Computed properties of NbMoPt6Zn4 (I4/mmm)

NbMoPt6Zn4 was derived from VPt3Zn2 (P4/mmm) by replacing V by Mo, then replacing 50% of the Mo by Nb in an ordered pattern.

How was it computed?
r2SCAN: meta-GGA DFT (our DFT code), gave the structure
HSE06: hybrid DFT (our DFT code), relaxed for itself
PBEsol: plane-wave DFT (our DFT code), relaxed for itself
PET-MAD-S 1.6: machine-learned potential, relaxed for itself

Computing times, on virtual CPUs of a shared AMD EPYC server
Method | k-points | One run
r2SCAN (our DFT code) | 8×8×8 | 1.7 min on 1 CPU
PBEsol (our DFT code) | 8×8×8 | 70 s on 1 CPU
r2SCAN-L (VASP) | 8×8×8 | not given
r2SCAN+SOC (our DFT code) | 8×8×8 | 1.7 min on 4 CPUs
HSE06 (our DFT code) | 8×8×8 | 46 s on 16 CPUs
HSEsol (our DFT code) | 8×8×8 | 59 s on 16 CPUs
PET-MAD-S 1.6 | n/a | under 1 s on 1 CPU
One run is the wall time to compute the 12-atom cell from scratch, at fixed geometry with those k-points, plus any analysis of its bands, orbitals and charges, which differs between methods.

HSE06 tends to make a metal's bands too wide and its moments too large, so a GGA is often nearer to measurement. The density of states is a broadened average over interpolated bands, and can be 20% or more from the value at the Fermi level itself.

Where are the atoms?
Tetragonal, I4/mmm (No. 139), with a = 3.987 Å, c = 22.144 Å
Nb 2a (0, 0, 0)
Mo 2b (0, 0, 1/2)
Zn 4e (0, 0, 0.1705), 4e (0, 0, 0.3295)
Pt 4d (0, 1/2, 1/4), 8g (0, 1/2, 0.0879)

What does the calculation predict?
Formation energy (eV/atom): r2SCAN gives −0.601, HSE06 gives −0.677, PBEsol gives −0.562, PET-MAD-S 1.6 gives −0.591
Volume per atom (Å³): r2SCAN gives 14.67, HSE06 gives 14.68, PBEsol gives 14.46, PET-MAD-S 1.6 gives 14.73
Bulk modulus (GPa): PBEsol gives 220, PET-MAD-S 1.6 gives 181
Density of states within 0.4 eV of E_F (states/eV per atom): r2SCAN gives 0.40, HSE06 gives 0.32, PBEsol gives 0.42
Shear modulus (GPa): PBEsol gives 94, PET-MAD-S 1.6 gives 75
Debye temperature from elasticity (K): PBEsol gives 336, PET-MAD-S 1.6 gives 301

It has no band gap in r2SCAN, and the states at the Fermi level are mainly Pt d and Mo d. It has none in HSE06 or HSEsol either.

What is known of its stability?
At 0 K, r2SCAN finds no imaginary vibration at the zone centre. Its r2SCAN energy of mixing from MoPt3Zn2 and NbPt3Zn2 in the P4/mmm structure is −11 meV/atom.